Relaxed structures from a DFT study of interstitial Mn in WS2 (P63/mmc)

They can include metastable forms and reference structures, such as a clean host or a free molecule. Learned potentials proposed many of the starting structures, and made any amorphous part.

A periodic cell (MnS36W18, charge +3, atomic moments summing to 1.9 μB), relaxed in r2SCAN+rVV10:
55
Lattice="9.5115 0 0 4.7557 8.2372 0 0 0 12.4942" pbc="T T T"
S 4.726 0.936 1.585
S 7.908 0.937 1.594
S 1.568 0.952 1.608
S 3.141 3.685 1.58
S 6.316 3.688 1.57
S 9.484 3.688 1.591
S 7.902 6.431 1.592
S 11.065 6.431 1.596
S 4.722 6.472 1.59
W 3.155 1.86 3.148
W 6.295 1.858 3.137
W 4.724 4.584 3.131
W 7.887 4.593 3.143
W 11.067 4.594 3.148
W 9.48 1.864 3.166
W 6.319 7.34 3.166
W 9.478 7.345 3.152
W 12.637 7.34 3.167
S 1.568 0.948 4.705
S 4.735 0.95 4.705
S 7.887 0.95 4.702
S 3.156 3.69 4.699
S 6.303 3.684 4.694
S 9.481 3.693 4.706
S 4.729 6.419 4.698
S 7.902 6.425 4.708
S 11.062 6.426 4.711
S 3.176 1.832 7.77
S 6.336 1.833 7.773
S 9.509 1.839 7.783
S 4.757 4.565 7.774
S 7.934 4.575 7.786
S 11.082 4.569 7.781
S 6.35 7.309 7.778
S 9.503 7.309 7.776
S 12.669 7.311 7.775
W 1.6 0.918 9.313
W 4.76 0.913 9.329
W 7.919 0.917 9.315
W 3.171 3.664 9.333
W 6.351 3.665 9.337
W 9.514 3.675 9.349
W 4.758 6.394 9.315
W 7.942 6.401 9.344
W 11.082 6.399 9.332
S 3.172 1.828 10.884
S 6.336 1.827 10.888
S 9.516 1.788 10.89
S 4.753 4.571 10.889
S 7.922 4.572 10.911
S 11.097 4.574 10.9
S 6.329 7.32 10.887
S 9.512 7.322 10.896
S 12.669 7.305 10.873
Mn 9.496 0.02 12.486

A periodic cell (MnS36W18, charge +3, atomic moments summing to 3.8 μB), relaxed in r2SCAN+rVV10:
55
Lattice="9.5115 0 0 4.7557 8.2372 0 0 0 12.4942" pbc="T T T"
S 1.597 0.925 1.628
S 4.758 0.921 1.613
S 7.919 0.929 1.625
S 3.173 3.666 1.612
S 6.345 3.667 1.609
S 9.515 3.672 1.618
S 4.761 6.396 1.625
S 7.934 6.41 1.618
S 11.096 6.41 1.618
W 3.179 1.838 3.171
W 6.323 1.838 3.171
W 9.506 1.842 3.183
W 4.751 4.559 3.171
W 7.919 4.574 3.173
W 11.097 4.575 3.174
W 6.347 7.315 3.183
W 9.508 7.327 3.173
W 12.669 7.317 3.182
S 1.593 0.926 4.723
S 4.759 0.928 4.73
S 7.921 0.926 4.724
S 3.177 3.666 4.731
S 6.34 3.666 4.731
S 9.513 3.672 4.729
S 4.757 6.405 4.723
S 7.932 6.412 4.73
S 11.097 6.413 4.729
S 3.169 1.824 7.758
S 6.334 1.826 7.758
S 9.509 1.832 7.764
S 4.753 4.565 7.758
S 7.927 4.572 7.757
S 11.089 4.571 7.757
S 6.346 7.311 7.763
S 9.508 7.309 7.757
S 12.673 7.311 7.765
W 1.598 0.92 9.306
W 4.759 0.91 9.314
W 7.92 0.922 9.304
W 3.17 3.663 9.314
W 6.348 3.663 9.314
W 9.515 3.678 9.317
W 4.761 6.395 9.305
W 7.943 6.399 9.317
W 11.087 6.399 9.316
S 3.17 1.827 10.869
S 6.333 1.827 10.869
S 9.506 1.84 10.863
S 4.752 4.565 10.87
S 7.921 4.57 10.879
S 11.093 4.572 10.875
S 6.348 7.309 10.863
S 9.509 7.316 10.875
S 12.669 7.312 10.859
Mn 4.754 8.234 12.491

A periodic cell (MnS36W18, charge +1, atomic moments summing to 3.7 μB), relaxed in r2SCAN+rVV10:
55
Lattice="9.5115 0 0 4.7557 8.2372 0 0 0 12.4942" pbc="T T T"
Mn 3.112 1.789 0.447
S 1.44 0.834 1.602
S 4.842 0.903 1.631
S 7.925 0.924 1.641
S 3.2 3.739 1.627
S 6.36 3.673 1.637
S 9.511 3.666 1.627
S 4.759 6.403 1.639
S 7.929 6.409 1.626
S 11.095 6.407 1.637
W 3.174 1.829 3.188
W 6.36 1.848 3.206
W 9.489 1.845 3.213
W 4.777 4.58 3.204
W 7.933 4.581 3.191
W 11.079 4.569 3.205
W 6.342 7.296 3.209
W 9.498 7.31 3.206
W 12.68 7.32 3.193
S 1.596 0.922 4.743
S 4.757 0.921 4.746
S 3.173 3.658 4.744
S 7.928 0.913 4.767
S 6.359 3.674 4.765
S 9.509 3.672 4.766
S 4.755 6.409 4.763
S 7.933 6.403 4.765
S 11.094 6.405 4.753
S 3.172 1.831 7.732
S 6.362 1.836 7.739
S 9.495 1.833 7.744
S 4.772 4.589 7.74
S 11.078 4.587 7.74
S 6.337 7.305 7.744
S 9.514 7.3 7.74
S 7.927 4.576 7.768
S 12.679 7.319 7.765
W 1.56 0.901 9.276
W 4.798 0.897 9.268
W 7.929 0.92 9.319
W 3.175 3.708 9.269
W 6.342 3.661 9.317
W 9.518 3.66 9.317
W 4.762 6.408 9.318
W 7.929 6.415 9.317
W 11.094 6.405 9.318
S 3.185 1.839 10.712
S 6.334 1.823 10.87
S 9.516 1.823 10.873
S 4.748 4.574 10.87
S 7.924 4.574 10.879
S 11.101 4.572 10.871
S 6.338 7.328 10.872
S 9.512 7.326 10.872
S 12.678 7.318 10.88

A periodic cell (MnS36W18, charge -1), relaxed in r2SCAN+rVV10:
55
Lattice="9.5115 0 0 4.7557 8.2372 0 0 0 12.4942" pbc="T T T"
Mn 3.143 1.821 0.518
S 1.579 0.919 1.543
S 3.189 3.634 1.549
S 4.742 0.949 1.551
S 7.933 0.932 1.585
S 6.332 3.659 1.574
S 9.529 3.662 1.584
S 4.769 6.408 1.581
S 7.934 6.422 1.583
S 11.103 6.41 1.58
W 6.332 1.829 3.134
W 9.504 1.83 3.149
W 4.746 4.57 3.133
W 7.92 4.57 3.123
W 11.098 4.574 3.146
W 6.334 7.316 3.144
W 9.512 7.32 3.143
W 12.68 7.319 3.131
W 3.162 1.816 3.215
S 1.562 0.902 4.718
S 4.779 0.903 4.711
S 7.921 0.91 4.695
S 3.172 3.679 4.712
S 6.347 3.667 4.689
S 9.508 3.673 4.692
S 4.749 6.407 4.694
S 7.933 6.401 4.688
S 11.11 6.414 4.696
S 3.17 1.83 7.798
S 6.351 1.839 7.79
S 9.502 1.836 7.793
S 4.769 4.577 7.793
S 7.928 4.575 7.812
S 11.082 4.578 7.793
S 6.339 7.308 7.791
S 9.509 7.305 7.79
S 12.681 7.32 7.804
W 1.578 0.91 9.34
W 4.774 0.907 9.335
W 3.174 3.681 9.339
W 7.93 0.926 9.36
W 6.344 3.661 9.364
W 9.521 3.658 9.365
W 4.766 6.405 9.359
W 7.928 6.42 9.364
W 11.095 6.406 9.355
S 3.175 1.83 10.92
S 6.326 1.819 10.917
S 9.521 1.817 10.919
S 4.743 4.569 10.918
S 7.926 4.576 10.921
S 11.106 4.572 10.917
S 6.334 7.334 10.918
S 9.513 7.331 10.915
S 12.678 7.319 10.913

A periodic cell (MnS36W18, charge -1, atomic moments summing to 2.2 μB), relaxed in r2SCAN+rVV10:
55
Lattice="9.5115 0 0 4.7557 8.2372 0 0 0 12.4942" pbc="T T T"
S 1.573 0.906 1.581
S 4.758 0.932 1.585
S 7.935 0.928 1.582
S 3.178 3.658 1.586
S 6.331 3.661 1.592
S 9.512 3.674 1.576
S 4.771 6.413 1.586
S 7.936 6.409 1.58
S 11.092 6.409 1.582
W 7.923 4.579 3.148
W 11.102 4.566 3.145
W 9.505 7.34 3.149
W 3.18 1.836 3.164
W 6.331 1.828 3.169
W 9.507 1.858 3.161
W 4.742 4.567 3.169
W 6.365 7.308 3.168
W 12.672 7.327 3.155
S 1.585 0.921 4.715
S 4.757 0.928 4.724
S 7.931 0.921 4.72
S 3.171 3.661 4.724
S 6.337 3.665 4.72
S 9.513 3.681 4.713
S 4.755 6.415 4.716
S 7.943 6.404 4.722
S 11.092 6.41 4.707
S 3.177 1.829 7.781
S 6.325 1.834 7.767
S 9.513 1.823 7.773
S 4.755 4.559 7.776
S 7.929 4.572 7.768
S 11.096 4.575 7.763
S 6.336 7.317 7.769
S 9.509 7.311 7.763
S 12.682 7.318 7.774
W 1.597 0.912 9.333
W 4.763 0.899 9.339
W 7.902 0.931 9.321
W 3.166 3.671 9.343
W 6.344 3.659 9.34
W 9.525 3.671 9.319
W 4.761 6.38 9.329
W 7.936 6.407 9.318
W 11.084 6.4 9.321
S 3.176 1.83 10.906
S 6.331 1.829 10.909
S 9.499 1.825 10.9
S 4.755 4.564 10.914
S 7.936 4.576 10.896
S 11.088 4.58 10.901
S 6.336 7.311 10.906
S 9.509 7.305 10.9
S 12.686 7.328 10.909
Mn 14.251 8.218 12.482

A periodic cell (MnS36W18, charge -1, atomic moments summing to 3.8 μB), relaxed in r2SCAN+rVV10:
55
Lattice="9.5115 0 0 4.7557 8.2372 0 0 0 12.4942" pbc="T T T"
S 1.568 0.906 1.577
S 4.756 0.932 1.585
S 7.935 0.925 1.591
S 3.182 3.656 1.592
S 6.333 3.66 1.595
S 9.512 3.669 1.578
S 4.767 6.409 1.597
S 7.935 6.408 1.589
S 11.092 6.41 1.591
W 11.099 4.563 3.149
W 3.184 1.834 3.174
W 6.322 1.833 3.172
W 9.511 1.856 3.164
W 4.751 4.576 3.171
W 7.925 4.57 3.152
W 6.358 7.32 3.17
W 9.504 7.348 3.154
W 12.671 7.322 3.163
S 1.585 0.925 4.724
S 4.758 0.925 4.733
S 7.93 0.924 4.721
S 3.18 3.666 4.726
S 6.337 3.667 4.724
S 9.515 3.676 4.716
S 4.758 6.417 4.722
S 7.942 6.403 4.721
S 11.089 6.407 4.711
S 3.179 1.832 7.777
S 6.327 1.835 7.768
S 9.509 1.82 7.767
S 4.753 4.563 7.772
S 7.93 4.57 7.763
S 11.088 4.57 7.76
S 6.337 7.315 7.768
S 9.508 7.314 7.753
S 12.682 7.314 7.765
W 1.597 0.916 9.326
W 4.764 0.892 9.334
W 7.91 0.92 9.32
W 3.169 3.675 9.339
W 6.341 3.668 9.336
W 9.516 3.662 9.316
W 4.757 6.381 9.325
W 7.945 6.404 9.314
W 11.081 6.401 9.31
S 3.177 1.829 10.897
S 6.332 1.831 10.901
S 9.503 1.83 10.891
S 4.755 4.57 10.912
S 7.935 4.577 10.893
S 11.085 4.582 10.895
S 6.337 7.314 10.897
S 9.511 7.306 10.9
S 12.689 7.326 10.911
Mn 14.249 8.217 12.48

A periodic cell (MnS36W18, charge -3), relaxed in r2SCAN+rVV10:
55
Lattice="9.5115 0 0 4.7557 8.2372 0 0 0 12.4942" pbc="T T T"
Mn 3.156 1.821 0.545
S 1.54 0.896 1.484
S 4.792 0.915 1.49
S 3.186 3.686 1.49
S 7.924 0.94 1.603
S 6.341 3.663 1.579
S 9.525 3.659 1.585
S 4.768 6.399 1.601
S 7.931 6.421 1.586
S 11.098 6.407 1.605
W 3.16 1.823 3.146
W 7.925 4.575 3.142
W 12.68 7.321 3.144
W 6.326 1.849 3.162
W 9.509 1.841 3.166
W 4.763 4.556 3.16
W 11.09 4.561 3.161
W 6.348 7.311 3.166
W 9.497 7.316 3.164
S 1.597 0.921 4.707
S 4.74 0.922 4.704
S 7.92 0.911 4.71
S 3.171 3.645 4.704
S 6.354 3.671 4.716
S 9.505 3.666 4.711
S 4.748 6.407 4.709
S 7.926 6.401 4.71
S 11.109 6.412 4.708
S 3.17 1.831 7.79
S 6.349 1.839 7.784
S 9.5 1.832 7.783
S 4.768 4.575 7.787
S 7.931 4.575 7.808
S 11.085 4.577 7.789
S 6.336 7.31 7.777
S 9.511 7.311 7.784
S 12.679 7.32 7.801
W 1.582 0.91 9.329
W 4.764 0.911 9.33
W 3.173 3.672 9.336
W 11.091 6.406 9.349
W 7.927 0.925 9.355
W 6.345 3.661 9.356
W 9.526 3.651 9.358
W 4.769 6.407 9.353
W 7.926 6.426 9.353
S 6.319 1.823 10.914
S 9.53 1.812 10.918
S 4.744 4.566 10.912
S 7.931 4.579 10.912
S 11.108 4.567 10.914
S 6.34 7.342 10.918
S 9.508 7.336 10.912
S 12.679 7.319 10.91
S 3.16 1.827 10.978

A periodic cell (MnS36W18, charge -2, atomic moments summing to 1.1 μB), relaxed in r2SCAN+rVV10:
55
Lattice="9.5115 0 0 4.7557 8.2372 0 0 0 12.4942" pbc="T T T"
Mn 3.17 1.83 0.537
S 1.481 0.878 1.498
S 4.834 0.915 1.517
S 3.191 3.697 1.532
S 7.916 0.929 1.618
S 6.345 3.667 1.599
S 9.511 3.664 1.591
S 4.753 6.392 1.605
S 7.927 6.404 1.586
S 11.103 6.402 1.597
W 9.505 7.319 3.15
W 3.168 1.824 3.152
W 9.505 1.84 3.17
W 6.338 1.855 3.186
W 4.774 4.565 3.182
W 7.926 4.576 3.154
W 11.087 4.565 3.16
W 6.34 7.313 3.156
W 12.677 7.316 3.154
S 1.598 0.919 4.709
S 4.742 0.915 4.712
S 7.929 0.912 4.725
S 3.169 3.647 4.712
S 6.36 3.675 4.739
S 9.507 3.665 4.721
S 4.761 6.417 4.72
S 7.927 6.412 4.708
S 11.089 6.409 4.709
S 3.171 1.831 7.787
S 6.35 1.84 7.775
S 9.499 1.835 7.772
S 4.766 4.576 7.782
S 7.932 4.578 7.799
S 11.089 4.58 7.782
S 6.336 7.309 7.771
S 9.513 7.31 7.776
S 12.679 7.321 7.791
W 1.568 0.905 9.318
W 4.774 0.905 9.322
W 7.928 0.924 9.346
W 3.171 3.678 9.332
W 6.345 3.661 9.347
W 9.525 3.654 9.349
W 4.763 6.407 9.347
W 7.926 6.424 9.347
W 11.094 6.407 9.345
S 3.155 1.811 10.926
S 6.33 1.825 10.905
S 9.521 1.816 10.909
S 4.749 4.57 10.905
S 7.931 4.578 10.905
S 11.105 4.574 10.909
S 6.335 7.335 10.908
S 9.513 7.331 10.906
S 12.68 7.322 10.905

A periodic cell (MnS36W18, atomic moments summing to 2.8 μB), relaxed in r2SCAN+rVV10:
55
Lattice="9.5115 0 0 4.7557 8.2372 0 0 0 12.4942" pbc="T T T"
Mn 3.176 1.867 0.458
S 1.459 0.847 1.58
S 4.836 0.9 1.605
S 7.925 0.919 1.635
S 6.344 3.667 1.631
S 9.507 3.667 1.616
S 3.198 3.758 1.591
S 4.759 6.403 1.627
S 7.931 6.404 1.616
S 11.097 6.405 1.622
W 3.192 1.821 3.183
W 6.352 1.836 3.197
W 9.49 1.849 3.203
W 4.764 4.589 3.199
W 7.927 4.576 3.182
W 11.075 4.574 3.199
W 6.341 7.298 3.196
W 9.505 7.307 3.196
W 12.683 7.313 3.185
S 1.596 0.923 4.727
S 4.758 0.908 4.739
S 3.165 3.65 4.734
S 7.929 6.399 4.75
S 11.092 6.403 4.748
S 7.929 0.91 4.754
S 6.351 3.668 4.754
S 9.5 3.668 4.755
S 4.758 6.412 4.757
S 3.167 1.829 7.745
S 6.362 1.841 7.746
S 4.772 4.585 7.75
S 11.08 4.583 7.748
S 9.513 7.297 7.744
S 9.499 1.834 7.756
S 7.926 4.576 7.776
S 6.337 7.31 7.757
S 12.68 7.32 7.77
W 1.563 0.903 9.299
W 4.791 0.891 9.272
W 7.927 0.92 9.325
W 3.169 3.697 9.281
W 6.34 3.661 9.324
W 9.517 3.661 9.327
W 4.76 6.406 9.325
W 7.929 6.414 9.327
W 11.093 6.403 9.322
S 3.186 1.822 10.767
S 6.329 1.82 10.878
S 9.51 1.824 10.885
S 4.743 4.571 10.881
S 7.923 4.575 10.891
S 11.104 4.572 10.88
S 6.334 7.323 10.885
S 9.515 7.329 10.878
S 12.678 7.319 10.888

A periodic cell (MnS36W18, charge +2, atomic moments summing to 4.7 μB), relaxed in r2SCAN+rVV10:
55
Lattice="9.5115 0 0 4.7557 8.2372 0 0 0 12.4942" pbc="T T T"
S 1.567 0.949 1.613
S 4.729 0.944 1.599
S 7.892 0.952 1.608
S 3.143 3.69 1.598
S 6.316 3.69 1.594
S 9.484 3.697 1.602
S 4.731 6.418 1.614
S 7.904 6.432 1.603
S 11.065 6.433 1.603
W 3.15 1.86 3.157
W 6.295 1.86 3.156
W 9.477 1.865 3.167
W 4.723 4.58 3.159
W 7.889 4.597 3.16
W 11.067 4.598 3.16
W 6.318 7.338 3.169
W 9.479 7.348 3.16
W 12.641 7.341 3.167
S 1.562 0.946 4.714
S 4.729 0.948 4.722
S 7.893 0.946 4.715
S 3.146 3.685 4.723
S 6.312 3.685 4.724
S 9.484 3.692 4.721
S 4.728 6.426 4.716
S 7.902 6.433 4.723
S 11.069 6.434 4.721
S 3.169 1.824 7.759
S 6.335 1.826 7.758
S 9.51 1.833 7.765
S 4.753 4.567 7.759
S 7.925 4.574 7.757
S 11.092 4.574 7.757
S 6.344 7.313 7.765
S 9.508 7.311 7.759
S 12.675 7.313 7.766
W 1.596 0.918 9.313
W 4.758 0.911 9.321
W 7.92 0.921 9.312
W 3.171 3.661 9.32
W 6.348 3.662 9.32
W 9.515 3.679 9.321
W 4.76 6.394 9.313
W 7.942 6.399 9.324
W 11.087 6.399 9.323
S 3.172 1.826 10.877
S 6.333 1.827 10.877
S 9.507 1.841 10.867
S 4.754 4.562 10.878
S 7.922 4.569 10.886
S 11.094 4.569 10.882
S 6.347 7.307 10.872
S 9.509 7.315 10.882
S 12.671 7.309 10.868
Mn 9.497 0.01 12.486

A periodic cell (MnS36W18, charge +1, atomic moments summing to 3.9 μB), relaxed in r2SCAN+rVV10:
55
Lattice="9.5115 0 0 4.7557 8.2372 0 0 0 12.4942" pbc="T T T"
S 1.571 0.933 1.617
S 4.758 0.919 1.586
S 7.941 0.944 1.615
S 3.174 3.66 1.595
S 6.34 3.663 1.593
S 9.512 3.672 1.595
S 4.766 6.388 1.609
S 7.93 6.411 1.592
S 11.098 6.412 1.591
W 3.183 1.828 3.157
W 6.321 1.833 3.159
W 9.507 1.866 3.192
W 4.751 4.558 3.163
W 7.924 4.578 3.157
W 11.095 4.577 3.154
W 6.348 7.313 3.17
W 9.51 7.331 3.151
W 12.675 7.317 3.163
S 1.593 0.92 4.722
S 4.758 0.92 4.722
S 7.919 0.919 4.72
S 3.173 3.658 4.718
S 6.342 3.662 4.721
S 9.514 3.688 4.731
S 4.756 6.402 4.716
S 7.935 6.412 4.719
S 11.098 6.413 4.715
S 3.169 1.825 7.773
S 6.332 1.826 7.768
S 9.511 1.836 7.771
S 4.753 4.549 7.756
S 7.925 4.576 7.767
S 11.094 4.579 7.769
S 6.348 7.319 7.767
S 9.509 7.318 7.766
S 12.673 7.317 7.765
W 1.592 0.921 9.324
W 4.757 0.907 9.336
W 7.919 0.925 9.318
W 3.172 3.66 9.333
W 6.343 3.66 9.331
W 9.515 3.678 9.325
W 4.76 6.371 9.295
W 7.945 6.405 9.329
W 11.084 6.409 9.33
S 3.169 1.825 10.897
S 6.337 1.827 10.896
S 9.502 1.847 10.879
S 4.755 4.566 10.892
S 7.927 4.574 10.895
S 11.093 4.577 10.893
S 6.325 7.294 10.872
S 9.509 7.318 10.901
S 12.695 7.304 10.87
Mn 14.262 8.231 12.493

A periodic cell (MnS36W18, charge +1, atomic moments summing to 3.8 μB), relaxed in r2SCAN+rVV10:
55
Lattice="9.5115 0 0 4.7557 8.2372 0 0 0 12.4942" pbc="T T T"
S 1.595 0.905 1.569
S 4.774 0.924 1.552
S 7.95 0.901 1.571
S 3.195 3.649 1.564
S 6.355 3.65 1.562
S 9.529 3.64 1.565
S 4.771 6.401 1.57
S 7.93 6.402 1.561
S 11.129 6.401 1.554
W 3.182 1.815 3.126
W 6.357 1.816 3.126
W 9.523 1.806 3.132
W 4.771 4.565 3.13
W 7.934 4.555 3.111
W 11.117 4.564 3.107
W 6.338 7.314 3.131
W 9.534 7.326 3.088
W 12.701 7.309 3.133
S 1.605 0.907 4.695
S 4.774 0.903 4.68
S 7.94 0.902 4.694
S 3.186 3.651 4.684
S 6.362 3.65 4.685
S 9.538 3.655 4.676
S 4.77 6.393 4.697
S 7.959 6.412 4.655
S 11.085 6.393 4.673
Mn 9.291 5.471 6.419
S 9.528 1.846 7.887
S 3.187 1.852 7.89
S 6.349 1.851 7.903
S 7.892 4.543 7.911
S 4.769 4.588 7.899
S 11.131 4.598 7.89
S 6.361 7.338 7.88
S 12.71 7.347 7.893
S 9.553 7.372 7.884
W 1.611 0.937 9.45
W 4.782 6.426 9.449
W 7.948 6.424 9.446
W 7.947 0.942 9.453
W 4.771 0.955 9.467
W 3.196 3.677 9.459
W 6.325 3.666 9.484
W 9.53 3.675 9.46
W 11.13 6.439 9.456
S 6.356 1.835 11.032
S 9.537 1.848 11.011
S 3.182 1.852 11.021
S 4.755 4.6 11.027
S 7.935 4.59 11.01
S 11.111 4.599 11.008
S 6.37 7.338 11.003
S 9.526 7.34 11.005
S 12.707 7.343 11.01

A periodic cell (MnS36W18, atomic moments summing to 2.8 μB), relaxed in r2SCAN+rVV10:
55
Lattice="9.5115 0 0 4.7557 8.2372 0 0 0 12.4942" pbc="T T T"
S 1.598 0.905 1.528
S 4.734 0.904 1.525
S 7.925 0.894 1.483
S 3.165 3.635 1.525
S 6.35 3.66 1.492
S 9.505 3.659 1.498
S 4.75 6.386 1.506
S 7.925 6.39 1.504
S 11.087 6.383 1.512
W 6.356 1.826 3.04
W 9.481 1.827 3.046
W 3.164 1.818 3.091
W 4.768 4.542 3.06
W 11.077 4.543 3.066
W 7.923 4.564 3.07
W 6.337 7.279 3.06
W 9.497 7.289 3.068
W 12.67 7.305 3.065
S 7.919 0.908 4.613
S 6.351 3.643 4.625
S 9.5 3.644 4.631
S 4.747 6.378 4.617
S 7.921 6.387 4.64
S 11.099 6.382 4.625
S 1.432 0.833 4.686
S 4.888 0.857 4.683
S 3.18 3.68 4.671
Mn 3.161 1.669 5.726
S 6.35 1.834 7.849
S 9.528 1.833 7.848
S 7.94 4.582 7.845
S 6.352 7.335 7.848
S 9.525 7.334 7.848
S 12.693 7.328 7.845
S 3.182 1.865 7.921
S 4.763 4.584 7.853
S 11.113 4.587 7.851
W 1.582 0.918 9.428
W 4.793 0.917 9.428
W 7.942 0.93 9.406
W 3.186 3.707 9.438
W 6.356 3.67 9.407
W 9.533 3.669 9.407
W 4.775 6.418 9.406
W 7.943 6.423 9.405
W 11.109 6.418 9.408
S 3.183 1.84 10.971
S 6.362 1.842 10.976
S 9.515 1.84 10.976
S 4.783 4.594 10.98
S 7.941 4.584 10.959
S 11.097 4.594 10.98
S 6.353 7.321 10.973
S 9.524 7.321 10.974
S 12.694 7.329 10.962

A periodic cell (MnS36W18, charge +1, atomic moments summing to 3.7 μB), relaxed in r2SCAN+rVV10:
55
Lattice="9.5115 0 0 4.7557 8.2372 0 0 0 12.4942" pbc="T T T"
S 1.595 0.902 1.501
S 4.753 0.898 1.494
S 7.924 0.892 1.474
S 3.17 3.635 1.5
S 6.352 3.654 1.478
S 9.504 3.653 1.476
S 4.75 6.385 1.479
S 7.927 6.382 1.477
S 11.09 6.381 1.489
W 6.355 1.824 3.035
W 9.484 1.824 3.027
W 11.074 4.545 3.038
W 4.77 4.557 3.042
W 6.335 7.274 3.035
W 9.496 7.287 3.037
W 12.677 7.298 3.047
W 3.174 1.805 3.056
W 7.927 4.56 3.051
S 1.43 0.809 4.645
S 4.845 0.872 4.607
S 7.923 0.901 4.599
S 6.355 3.65 4.606
S 9.504 3.642 4.614
S 3.19 3.71 4.62
S 4.753 6.381 4.604
S 7.925 6.386 4.616
S 11.093 6.383 4.603
Mn 3.105 1.73 5.802
S 6.349 1.832 7.869
S 9.531 1.832 7.868
S 4.761 4.582 7.868
S 7.938 4.583 7.859
S 11.114 4.583 7.866
S 6.352 7.339 7.866
S 9.525 7.336 7.867
S 12.692 7.328 7.858
S 3.2 1.852 8.017
W 7.944 0.929 9.421
W 6.355 3.671 9.422
W 9.532 3.669 9.422
W 4.775 6.417 9.419
W 7.942 6.423 9.422
W 11.108 6.415 9.421
W 1.576 0.911 9.463
W 4.809 0.908 9.468
W 3.189 3.717 9.468
S 3.186 1.841 11.005
S 6.374 1.845 10.998
S 9.509 1.843 10.995
S 4.786 4.598 10.998
S 7.94 4.585 10.971
S 11.092 4.596 10.998
S 6.349 7.314 10.993
S 9.526 7.309 10.998
S 12.693 7.327 10.974

A periodic cell (MnS76W38, charge -2, atomic moments summing to 1.1 μB), relaxed in r2SCAN+rVV10:
115
Lattice="-11.0967 -8.2372 0 -12.6819 5.4914 0 -6.341 0 -12.4942" pbc="T T T"
Mn -26.941 -0.899 -11.955
S -15.953 -7.364 -10.994
S -14.25 -4.52 -10.957
S -25.282 -1.847 -10.978
S -23.779 -4.581 -10.903
S -20.613 -4.575 -10.898
S -17.438 -4.571 -10.906
S -22.194 -1.821 -10.886
S -19.025 -1.831 -10.899
S -15.853 -1.837 -10.894
S -12.674 -1.839 -10.886
S -9.513 -1.831 -10.894
S -23.775 0.92 -10.897
S -20.612 0.916 -10.897
S -17.438 0.912 -10.904
S -14.266 0.907 -10.902
S -11.098 0.912 -10.902
S -7.935 0.918 -10.892
S -19.027 3.653 -10.901
S -15.851 3.658 -10.915
W -17.442 -6.392 -9.331
W -14.268 -6.411 -9.342
W -25.368 -3.664 -9.341
W -22.199 -3.66 -9.338
W -19.025 -3.661 -9.339
W -15.865 -3.666 -9.323
W -12.657 -3.666 -9.308
W -23.775 -0.892 -9.312
W -20.604 -0.914 -9.331
W -17.437 -0.916 -9.338
W -14.266 -0.92 -9.337
W -11.096 -0.91 -9.329
W -7.924 -0.916 -9.338
W -22.189 1.834 -9.331
W -19.023 1.828 -9.338
W -15.851 1.827 -9.346
W -12.682 1.828 -9.34
W -9.519 1.83 -9.335
W -17.434 4.571 -9.342
S -15.848 -7.321 -7.783
S -20.612 -4.575 -7.778
S -17.447 -4.575 -7.77
S -14.268 -4.592 -7.776
S -11.08 -4.569 -7.753
S -25.377 -1.831 -7.78
S -22.19 -1.835 -7.769
S -19.02 -1.834 -7.775
S -15.85 -1.83 -7.774
S -12.683 -1.823 -7.764
S -9.508 -1.828 -7.773
S -20.604 0.917 -7.772
S -17.434 0.915 -7.78
S -14.27 0.915 -7.781
S -11.101 0.92 -7.771
S -7.927 0.915 -7.776
S -19.016 3.662 -7.779
S -15.855 3.657 -7.785
S -12.689 3.662 -7.78
S -17.435 -6.412 -4.681
S -14.272 -6.405 -4.681
S -11.118 -6.4 -4.711
S -22.199 -3.682 -4.71
S -19.015 -3.677 -4.704
S -15.851 -3.662 -4.681
S -12.682 -3.66 -4.678
S -9.521 -3.65 -4.703
S -20.61 -0.915 -4.701
S -17.423 -0.911 -4.703
S -14.262 -0.915 -4.679
S -11.098 -0.914 -4.677
S -7.926 -0.915 -4.68
S -4.753 -0.912 -4.679
S -19.013 1.843 -4.703
S -15.851 1.832 -4.679
S -12.684 1.825 -4.68
S -9.511 1.828 -4.679
S -14.269 4.576 -4.684
W -7.927 -4.556 -3.155
W -22.221 -1.846 -3.169
W -19.004 -1.844 -3.16
W -12.684 -7.319 -3.126
W -20.607 -4.564 -3.134
W -17.44 -4.58 -3.123
W -14.268 -4.579 -3.118
W -11.085 -4.584 -3.132
W -15.851 -1.826 -3.124
W -12.681 -1.829 -3.115
W -9.512 -1.834 -3.121
W -6.339 -1.834 -3.122
W -17.449 0.911 -3.13
W -14.268 0.912 -3.117
W -11.097 0.914 -3.117
W -7.925 0.913 -3.118
W -4.755 0.917 -3.116
W -15.851 3.663 -3.119
W -12.679 3.66 -3.127
S -14.264 -6.407 -1.555
S -11.086 -6.416 -1.572
S -15.855 -3.658 -1.561
S -12.671 -3.668 -1.562
S -9.5 -3.671 -1.566
S -6.353 -3.671 -1.567
S -22.193 -3.648 -1.574
S -19.021 -3.648 -1.57
S -20.621 -0.932 -1.587
S -17.451 -0.922 -1.57
S -14.269 -0.916 -1.554
S -11.093 -0.917 -1.554
S -7.925 -0.919 -1.557
S -4.756 -0.917 -1.556
S -15.862 1.827 -1.562
S -12.682 1.834 -1.557
S -9.51 1.843 -1.562
S -6.342 1.833 -1.554
S -14.263 4.578 -1.56
